Monoclinic Ag5Cu3 from first principles

The starting structure is a calculated one from the Open Quantum Materials Database.

We optimised the atoms and lattice with plane-wave r2SCAN in our DFT code, keeping the symmetry. We then ran the hybrid HISS (our DFT code) on the result. For comparison we relaxed it with PBEsol (our DFT code) and the machine-learned potential PET-OMAD-S.

Computing times, on virtual CPUs of a shared AMD EPYC server
Method | k-points | One run
r2SCAN (our DFT code) | 6×13×6 | 2 min on 1 CPU
r2SCAN (VASP) | 6×13×6 | not given
PBEsol (our DFT code) | 6×13×6 | 86 s on 1 CPU
r2SCAN+SOC (our DFT code) | 6×13×6 | 1.9 min on 4 CPUs
rMGGAC (VASP) | 6×13×6 | not given
HSE06 (our DFT code) | 5×11×5 | 50 s on 8 CPUs
HISS (our DFT code) | 5×11×5 | 52 s on 8 CPUs
PET-OMAD-S | n/a | under 1 s on 1 CPU
One run is the wall time to compute the 8-atom cell from scratch, at fixed geometry with those k-points, plus any analysis of its bands, orbitals and charges, which differs between methods.

HISS tends to make a metal's bands too wide and its moments too large, so a GGA is often nearer to measurement. HISS is a doubly range-separated hybrid on PBE, with exact exchange only at middle range. The density of states is a broadened average over interpolated bands, and can be 20% or more from the value at the Fermi level itself. The k-mesh alone can make changes of about 3% in the density of states, so its trend here is hardly resolved. A review of the runs doubts the density of states from rMGGAC (VASP), as the run may have ended in a false, metastable or unconverged electronic or spin state.

The crystal is monoclinic (P2/m). Its primitive cell in POSCAR format:
Ag5Cu3
1.0
6.9358 0 -0.0178
0 2.8246 0
-3.2251 0 6.191
Cu Ag
3 5
Direct
0 0 0
0.1254 0.5 0.3296
0.8746 0.5 0.6704
0.5 0 0.5
0.2139 0 0.6959
0.7861 0 0.3041
0.3617 0.5 0.1
0.6383 0.5 0.9

Formation energy (eV/atom): r2SCAN gives 0.085, PBEsol gives 0.073, PET-OMAD-S gives 0.069
Volume per atom (Å³): r2SCAN gives 15.14, PBEsol gives 14.71, PET-OMAD-S gives 14.68
Bulk modulus (GPa): PBEsol gives 132, PET-OMAD-S gives 126
Density of states at E_F (states/eV per atom): r2SCAN gives 0.30, PBEsol gives 0.31, HISS gives 0.23
Highest phonon at Γ (cm⁻¹): PBEsol gives 220, PET-OMAD-S gives 221

It has no band gap in r2SCAN. It has none in HSE06 or HISS either.

At 0 K, PBEsol finds no imaginary vibration at the zone centre. In r2SCAN it is unstable against its elements.